Crystal record: AgCuGeS3 (Cm)

This crystal was modelled from AgCuGeSe3 (Cm; itself made from Cu2GeSe3 by substitution) by replacing Se by S.

PBE: plane-wave DFT (GPAW), gave the structure
SevenNet-l3i5: machine-learned potential, relaxed for itself

Computing times, on virtual CPUs of a shared server
Method | k-points | One run
PBE (GPAW) | 10×10×7 | 3.3 min on 6 CPUs
SevenNet-l3i5 | n/a | under 1 s on 1 CPU
One run is the wall time to compute the 6-atom cell from scratch, at fixed geometry with those k-points, plus any analysis of its bands, orbitals and charges, which differs between methods.

The formation energy's elemental references include the S8 molecule.

Monoclinic, Cm (No. 8), with a = 12.842 Å, b = 3.865 Å, c = 5.616 Å, β = 115.8°
Cu 2a (0.8361, 0, 0.108)
Ge 2a (0.4995, 0, 0.729)
S 2a (0.6697, 0, 0.714), 2a (0.3451, 0, 0.332), 2a (0.9847, 0, 0.967)
Ag 2a (0.1649, 0, 0.411)

Cu has 4 S at 2.28 to 2.36 Å; Ag has 4 S at 2.54 to 2.56 Å; Ge has 4 S at 2.22 to 2.40 Å.

Formation energy (eV/atom): PBE gives −0.273, SevenNet-l3i5 gives −0.268
Volume per atom (Å³): PBE gives 20.91, SevenNet-l3i5 gives 20.76
Bulk modulus (GPa): SevenNet-l3i5 gives 62
Shear modulus (GPa): SevenNet-l3i5 gives 18
Highest TO phonon at Γ (cm⁻¹): SevenNet-l3i5 gives 367

It has no band gap in PBE.

At 0 K, local-orbital PBE in the program CP2K finds no imaginary vibration at the zone centre.